Relaxed structures: BiSbSeTe2

Sheets with different numbers of (001) layers were taken from layered BiSbSeTe2, stacked as in the bulk. Indices refer to the conventional cell of the ordered crystal (Pm). Each sheet stands free in vacuum, and its atoms and in-plane lattice relaxed.

BiSbSeTe2 (Pm), relaxed in PBE+D3(BJ) (VASP):
{"group": "Pm", "cell": {"a": 7.334, "b": 4.242, "c": 10.209, "beta": 102.87}, "sites": [["Bi", "1b", 0.0962, 0.5, 0.8176], ["Bi", "1b", 0.8977, 0.5, 0.1958], ["Sb", "1a", 0.4002, 0, 0.197], ["Sb", "1a", 0.607, 0, 0.7995], ["Se", "1a", 0.0025, 0, 0.0102], ["Se", "1a", 0.7675, 0, 0.3467], ["Te", "1a", 0.217, 0, 0.6384], ["Te", "1b", 0.2963, 0.5, 0.3736], ["Te", "1b", 0.5032, 0.5, 0.998], ["Te", "1b", 0.7124, 0.5, 0.6233]]}

A sheet of BiSbSeTe2 (Pm), 1 layer, relaxed in PBE+D3(BJ) (VASP):
10
Lattice="4.2144 0 0 0 7.2953 0 0 0 20.4543" pbc="T T F"
Te 2.107 1.318 6.437
Se 0 4.812 6.773
Sb 0 2.467 8.204
Bi 2.107 6.125 8.27
Te 2.107 3.652 10.217
Se 0 7.286 10.159
Bi 2.107 1.124 12.092
Sb 0 4.883 12.168
Te 0 2.455 13.845
Te 2.107 6.002 13.968

A sheet of BiSbSeTe2 (Pm), 2 layers, relaxed in PBE+D3(BJ) (VASP):
20
Lattice="4.2273 0 0 0 7.3106 0 0 0 30.4518" pbc="T T F"
Te 2.114 1.34 6.457
Se 0 4.819 6.776
Sb 0 2.479 8.227
Bi 2.114 6.137 8.252
Se 0 7.294 10.142
Te 2.114 3.688 10.23
Bi 2.114 1.121 12.031
Sb 0 4.892 12.209
Te 0 2.408 13.829
Te 2.114 6.068 13.975
Te 2.114 3.592 16.463
Se 0 7.118 16.753
Sb 0 4.764 18.218
Bi 2.114 1.101 18.278
Se 0 2.283 20.14
Te 2.114 5.945 20.223
Bi 2.114 3.413 22.085
Sb 0 7.181 22.164
Te 0 4.746 23.83
Te 2.114 0.991 23.957
